Relaxed structures: Sc2Pd2Sn

In Sc2Pd2Sn, a fraction x of the Sn atoms was replaced by Pb. Every composition used one cell of 10 atoms with 2 of these sites, and the atoms and the lattice relaxed.

Sc2Pd2Sn (P4/mbm), relaxed in r2SCAN (VASP):
{"group": "P4/mbm", "cell": {"a": 7.57, "c": 3.319}, "sites": [["Pd", "4h", 0.129, 0.371, 0.5], ["Sc", "4g", 0.1683, 0.6683, 0], ["Sn", "2b", 0, 0, 0.5]]}

Sc2Pd2Sn (P4/mbm), relaxed in PBEsol (VASP):
{"group": "P4/mbm", "cell": {"a": 7.5, "c": 3.288}, "sites": [["Pd", "4h", 0.129, 0.371, 0.5], ["Sc", "4g", 0.1683, 0.6683, 0], ["Sn", "2b", 0, 0, 0.5]]}

Sc4Pd4SnPb (P4/m), relaxed in r2SCAN (VASP):
{"group": "P4/m", "cell": {"a": 7.62, "c": 3.322}, "sites": [["Pb", "1b", 0, 0, 0.5], ["Pd", "4k", 0.1302, 0.3737, 0.5], ["Sc", "4j", 0.1714, 0.6642, 0], ["Sn", "1d", 0.5, 0.5, 0.5]]}

Sc4Pd4SnPb (P4/m), relaxed in PBEsol (VASP):
{"group": "P4/m", "cell": {"a": 7.551, "c": 3.291}, "sites": [["Pb", "1b", 0, 0, 0.5], ["Pd", "4k", 0.1302, 0.3737, 0.5], ["Sc", "4j", 0.1712, 0.6644, 0], ["Sn", "1d", 0.5, 0.5, 0.5]]}

Sc2Pd2Pb (P4/mbm), relaxed in r2SCAN (VASP):
{"group": "P4/mbm", "cell": {"a": 7.676, "c": 3.321}, "sites": [["Pb", "2b", 0, 0, 0.5], ["Pd", "4h", 0.1274, 0.3726, 0.5], ["Sc", "4g", 0.1669, 0.6669, 0]]}
